Tetragonal TiNb2CoCu6 from first principles

TiNb2CoCu6 was modelled from TiNb2NiCu6 (P4mm; itself made from Ti2Cu3 by substitution) by replacing Ni by Co.

Method
r2SCAN: meta-GGA DFT (VASP), gave the structure
PET-OMat-S: machine-learned potential, relaxed for itself
LDA: plane-wave DFT (VASP), relaxed for itself

Computing times, on virtual CPUs of a shared AMD EPYC server
Method | k-points | One run
r2SCAN (VASP) | 11×11×2 | not given
r2SCAN (GPAW) | 11×11×2 | 5.1 min on 8 CPUs
LDA (VASP) | 11×11×2 | not given
SCAN (GPAW) | 11×11×2 | 5.4 min on 8 CPUs
PET-OMat-S | n/a | under 1 s on 1 CPU
One run is the wall time to compute the 10-atom cell from scratch, at fixed geometry with those k-points, plus any analysis of its bands, orbitals and charges, which differs between methods.

The properties listed below are for a state with no moment on Co. The density of states is a broadened average over interpolated bands, and can be 20% or more from the value at the Fermi level itself.

Properties
Property | r2SCAN | PET-OMat-S | LDA
Formation energy (eV/atom) | 0.050 | 0.024 | 0.009
Volume per atom (Å³) | 13.18 | 13.53 | 12.59
Bulk modulus (GPa) | n/a | 151 | n/a
Density of states at E_F (states/eV per atom) | 0.76 | n/a | 0.76

It has no band gap in r2SCAN.

Stability
At 0 K, PET-OMat-S finds no imaginary vibration in a supercell of 40 atoms. In r2SCAN it is unstable against its elements.

Structure
data_TiNb2CoCu6
_symmetry_space_group_name_H-M 'P4mm'
_symmetry_Int_Tables_number 99
_cell_length_a 2.936
_cell_length_b 2.936
_cell_length_c 15.294
_cell_angle_alpha 90
_cell_angle_beta 90
_cell_angle_gamma 90
loop_
_atom_site_label
_atom_site_fract_x
_atom_site_fract_y
_atom_site_fract_z
Ti1 0 0 0.5372
Co1 0.5 0.5 0.4563
Cu1 0.5 0.5 0.0427
Cu2 0.5 0.5 0.2768
Cu3 0.5 0.5 0.6425
Cu4 0 0 0.7268
Cu5 0 0 0.9571
Cu6 0 0 0.3609
Nb1 0.5 0.5 0.8406
Nb2 0 0 0.1591